Trigonal NbW2Mo3Co7 from first principles

The starting structure is that of Mo6Co7 (R-3m), with 1/3 of the Mo replaced by W and 1/6 of the Mo replaced by Nb in one ordered arrangement.

Method
The geometry is from r2SCAN (VASP, 450 eV cutoff) under symmetry constraints. Values from PBEsol (VASP) and the machine-learned potential PET-OMat-S follow a separate relaxation.

Computing times, on virtual CPUs of a shared Intel Xeon server
Method | k-points | One run
r2SCAN (VASP) | 8×8×8 | not given
PBEsol (VASP) | 8×8×8 | not given
mBEEF (VASP) | 8×8×8 | not given
PET-OMat-S | n/a | under 1 s on 1 CPU
PBEsol+DMFT (w2dynamics) | 8×8×8 | 32 min on 16 CPUs
One run is the wall time to compute the 13-atom cell from scratch, at fixed geometry with those k-points, plus any analysis of its bands, orbitals and charges, which differs between methods. DMFT's k-points and times are for primitive cells, which can have fewer atoms, and one run covers its bands and all the iterations of its loop.

r2SCAN tends to overstate a metal's moments. The density of states is a broadened average over interpolated bands, and can be 20% or more from the value at the Fermi level itself. The spins were started parallel, and another order may lie lower.

Properties
Formation energy (eV/atom): r2SCAN gives 0.061, PBEsol gives −0.085, PET-OMat-S gives −0.039
Spin moment per atom (μB): r2SCAN gives 0.80, PBEsol gives 0.12
Volume per atom (Å³): r2SCAN gives 12.99, PBEsol gives 12.46, PET-OMat-S gives 12.90
Bulk modulus (GPa): PET-OMat-S gives 226
Density of states within 0.4 eV of E_F (states/eV per atom): r2SCAN gives 1.06, PBEsol gives 1.17

It has no band gap in r2SCAN, and the states at the Fermi level are mainly Co d. Dynamical mean-field theory (PBEsol+DMFT in w2dynamics; U = 7.3 eV and J = 0.88 eV on Co d; U = 3.2 eV and J = 0.53 eV on Mo d; U = 3 eV and J = 0.48 eV on Nb d) describes the paramagnet at 600 K. Such results depend on U and J. The paramagnet is a Fermi liquid. It has a mass enhancement of 1.4 and no large unscreened d moment.

Stability
At 0 K, PET-OMat-S finds no imaginary vibration in a supercell of 52 atoms. In r2SCAN it is unstable against its elements.

Structure
data_NbW2Mo3Co7
_symmetry_space_group_name_H-M 'R3m'
_symmetry_Int_Tables_number 160
_cell_length_a 4.764
_cell_length_b 4.764
_cell_length_c 25.775
_cell_angle_alpha 90
_cell_angle_beta 90
_cell_angle_gamma 120
loop_
_atom_site_label
_atom_site_fract_x
_atom_site_fract_y
_atom_site_fract_z
Co1 0.3301 0.165 0.258
Co2 0.3347 0.1673 0.0756
Co3 0 0 0.9998
Nb1 0 0 0.549
Mo1 0 0 0.8313
Mo2 0 0 0.1656
Mo3 0 0 0.3471
W1 0 0 0.6556
W2 0 0 0.4508